Crystal record: Li2BiSbTe4 (Pmma)

This crystal was modelled from LiBiS2 (P4/mmm) by making a 2 + 2 superlattice of Bi and Sb (110) planes ({100} on the underlying cubic axes), then replacing S by Te.

Structure relaxed by r2SCAN in the program VASP. Relaxed separately: PBE (VASP) and the machine-learned potential SevenNet-l3i5.

Computing times, on virtual CPUs of a shared server
Method | k-points | One run
r2SCAN (VASP) | 5×4×2 | not given
r2SCAN (GPAW) | 5×4×2 | 17 min on 8 CPUs
PBE (VASP) | 5×4×2 | not given
mBJ (VASP) | 5×4×2 | not given
SevenNet-l3i5 | n/a | under 1 s on 1 CPU
One run is the wall time to compute the 16-atom cell from scratch, at fixed geometry with those k-points, plus any analysis of its bands, orbitals and charges, which differs between methods.

A machine-learned potential finds that this structure, once disturbed, distorts and gains at least 24 meV per atom.

The crystal is orthorhombic, Pmma (No. 51), with a = 6.213 Å, b = 6.051 Å, c = 12.527 Å. Its sites are Li 2e (1/4, 0, 0.3745), 2e (3/4, 0, 0.1357); Te 2e (1/4, 0, 0.6241), 2e (1/4, 0, 0.1268), 2f (1/4, 1/2, 0.3793), 2f (3/4, 1/2, 0.1291); Sb 2f (1/4, 1/2, 0.6102); Bi 2f (1/4, 1/2, 0.1113). Li has 6 Te at 3.01 to 3.29 Å; Bi has 6 Te at 3.01 to 3.36 Å; Sb has 6 Te at 2.89 to 3.27 Å.

Property | r2SCAN | PBE | SevenNet-l3i5
Formation energy (eV/atom) | −0.484 | −0.409 | −0.409
Volume per atom (Å³) | 29.43 | 29.63 | 29.99

It has no band gap in r2SCAN.

At 0 K, SevenNet-l3i5 finds it unstable, with imaginary vibration at the zone centre (down to 116i cm⁻¹).